Relaxed structures: BeO

Biaxial strain was applied to BeO in the (100) plane. Positive strain is tensile. The atoms and the rest of the lattice relaxed, so that the only stress is the imposed one.

BeO (P42/mnm), relaxed in r2SCAN (VASP):
{"group": "P4_2/mnm", "cell": {"a": 4.612, "c": 2.686}, "sites": [["Be", "4f", 0.1737, 0.1737, 0], ["O", "4g", 0.1889, 0.8111, 0]]}

BeO (P42/mnm), relaxed in PBEsol+D3(BJ) (Quantum ESPRESSO):
{"group": "P4_2/mnm", "cell": {"a": 4.575, "c": 2.674}, "sites": [["Be", "4f", 0.1733, 0.1733, 0], ["O", "4g", 0.189, 0.811, 0]]}

BeO (P42/mnm), -1.2% biaxial strain in the (100) plane, relaxed in r2SCAN (VASP):
{"group": "Pnnm", "cell": {"a": 4.557, "b": 4.652, "c": 2.653}, "sites": [["Be", "4g", 0.1722, 0.1746, 0], ["O", "4g", 0.1925, 0.8155, 0]]}

BeO (P42/mnm), -1.2% biaxial strain in the (100) plane, relaxed in PBEsol (VASP):
{"group": "Pnnm", "cell": {"a": 4.558, "b": 4.656, "c": 2.658}, "sites": [["Be", "4g", 0.172, 0.1742, 0], ["O", "4g", 0.1926, 0.8159, 0]]}

BeO (P42/mnm), -1.2% biaxial strain in the (100) plane, relaxed in PBEsol+D3(BJ) (Quantum ESPRESSO):
{"group": "Pnnm", "cell": {"a": 4.52, "b": 4.619, "c": 2.642}, "sites": [["Be", "4g", 0.1717, 0.174, 0], ["O", "4g", 0.1932, 0.816, 0]]}

BeO (P42/mnm), +1.2% biaxial strain in the (100) plane, relaxed in r2SCAN (VASP):
{"group": "Pnnm", "cell": {"a": 4.573, "b": 4.667, "c": 2.718}, "sites": [["Be", "4g", 0.1731, 0.175, 0], ["O", "4g", 0.1927, 0.8141, 0]]}

BeO (P42/mnm), +1.2% biaxial strain in the (100) plane, relaxed in PBEsol (VASP):
{"group": "Pnnm", "cell": {"a": 4.572, "b": 4.669, "c": 2.723}, "sites": [["Be", "4g", 0.173, 0.1746, 0], ["O", "4g", 0.1928, 0.8144, 0]]}

BeO (P42/mnm), +1.2% biaxial strain in the (100) plane, relaxed in PBEsol+D3(BJ) (Quantum ESPRESSO):
{"group": "Pnnm", "cell": {"a": 4.532, "b": 4.63, "c": 2.706}, "sites": [["Be", "4g", 0.1728, 0.1745, 0], ["O", "4g", 0.1935, 0.8145, 0]]}

BeO (P42/mnm), +2.4% biaxial strain in the (100) plane, relaxed in r2SCAN (VASP):
{"group": "Pnnm", "cell": {"a": 4.536, "b": 4.723, "c": 2.75}, "sites": [["Be", "4g", 0.1727, 0.1759, 0], ["O", "4g", 0.1958, 0.8164, 0]]}

BeO (P42/mnm), +2.4% biaxial strain in the (100) plane, relaxed in PBEsol (VASP):
{"group": "Pnnm", "cell": {"a": 4.532, "b": 4.724, "c": 2.755}, "sites": [["Be", "4g", 0.1728, 0.1754, 0], ["O", "4g", 0.1963, 0.8169, 0]]}

BeO (P42/mnm), +2.4% biaxial strain in the (100) plane, relaxed in PBEsol+D3(BJ) (Quantum ESPRESSO):
{"group": "Pnnm", "cell": {"a": 4.491, "b": 4.685, "c": 2.738}, "sites": [["Be", "4g", 0.1728, 0.1754, 0], ["O", "4g", 0.1972, 0.8172, 0]]}

BeO (P42/mnm), +2.4% biaxial strain in the (100) plane, other dimensions held, relaxed in r2SCAN (VASP):
{"group": "Pnnm", "cell": {"a": 4.612, "b": 4.723, "c": 2.75}, "sites": [["Be", "4g", 0.1733, 0.1752, 0], ["O", "4g", 0.1922, 0.8141, 0]]}

BeO (P42/mnm), +2.4% biaxial strain in the (100) plane, other dimensions held, relaxed in PBEsol (VASP):
{"group": "Pnnm", "cell": {"a": 4.614, "b": 4.724, "c": 2.755}, "sites": [["Be", "4g", 0.1733, 0.1747, 0], ["O", "4g", 0.1923, 0.8145, 0]]}

BeO (P42/mnm), +2.4% biaxial strain in the (100) plane, other dimensions held, relaxed in PBEsol+D3(BJ) (Quantum ESPRESSO):
{"group": "Pnnm", "cell": {"a": 4.575, "b": 4.685, "c": 2.738}, "sites": [["Be", "4g", 0.1732, 0.1746, 0], ["O", "4g", 0.1928, 0.8145, 0]]}
